Computed properties of PdAu3Sn (P3m1)

This crystal was built from PdAu3In (P3m1; itself made from Au3In2 by substitution) by replacing In by Sn.

The geometry is from r2SCAN (VASP, 500 eV cutoff) under symmetry constraints. Values from PBE (GPAW) and the machine-learned potential PET-OMat-S follow a separate relaxation.

Computing times, on virtual CPUs of a shared server
Method | k-points | One run
r2SCAN (VASP) | 9×9×6 | not given
r2SCAN (GPAW) | 9×9×6 | 2.9 min on 4 CPUs
PBE (GPAW) | 9×9×6 | 1.7 min on 2 CPUs
SCAN (VASP) | 9×9×6 | not given
PET-OMat-S | n/a | under 1 s on 1 CPU
One run is the wall time to compute the 5-atom cell from scratch, at fixed geometry with those k-points, plus any analysis of its bands, orbitals and charges, which differs between methods.

An atom moved by 0.9 Å as the cell relaxed, so its bonds may not be those that it was built with. A machine-learned potential finds that this structure, once disturbed, distorts and gains at least 10 meV per atom. The density of states is a broadened average over interpolated bands, and can be 20% or more from the value at the Fermi level itself.

{"space_group": "P3m1 (No. 156)", "abc_angstrom": [4.482, 4.482, 5.649], "angles": [90, 90, 120], "sites": [["Pd", "1a", 0, 0, 0.6318], ["Sn", "1b", 0.3333, 0.6667, 0.4511], ["Au", "1b", 0.3333, 0.6667, 0.9627], ["Au", "1a", 0, 0, 0.1504], ["Au", "1c", 0.6667, 0.3333, 0.804]]}

Formation energy (eV/atom): r2SCAN gives −0.109, PBE gives −0.124, PET-OMat-S gives −0.148
Volume per atom (Å³): r2SCAN gives 19.65, PBE gives 20.33, PET-OMat-S gives 20.24
Density of states at E_F (states/eV per atom): r2SCAN gives 0.40, PBE gives 0.42

It has no band gap in r2SCAN.

At 0 K, PET-OMat-S finds almost no stiffness against one strain.